Relaxed structures: GaAl2P3

In GaAl2P3, every Al atom was replaced by B, In or Sb. Each began in the structure of GaAl2P3, and the atoms and the lattice relaxed within its symmetry.

GaIn2P3 (I-4m2), relaxed in PBE (VASP):
{"group": "I-4m2", "cell": {"a": 4.097, "c": 17.514}, "sites": [["Ga", "2b", 0, 0, 0.5], ["In", "4e", 0, 0, 0.1626], ["P", "2c", 0, 0.5, 0.25], ["P", "4f", 0, 0.5, 0.5746]]}

GaSb2P3 (I-4m2), held on the lattice of GaAl2P3, relaxed in PBE (VASP):
{"group": "I-4m2", "cell": {"a": 3.895, "c": 16.503}, "sites": [["Ga", "2b", 0, 0, 0.5], ["P", "2c", 0, 0.5, 0.25], ["P", "4f", 0, 0.5, 0.5629], ["Sb", "4e", 0, 0, 0.1538]]}
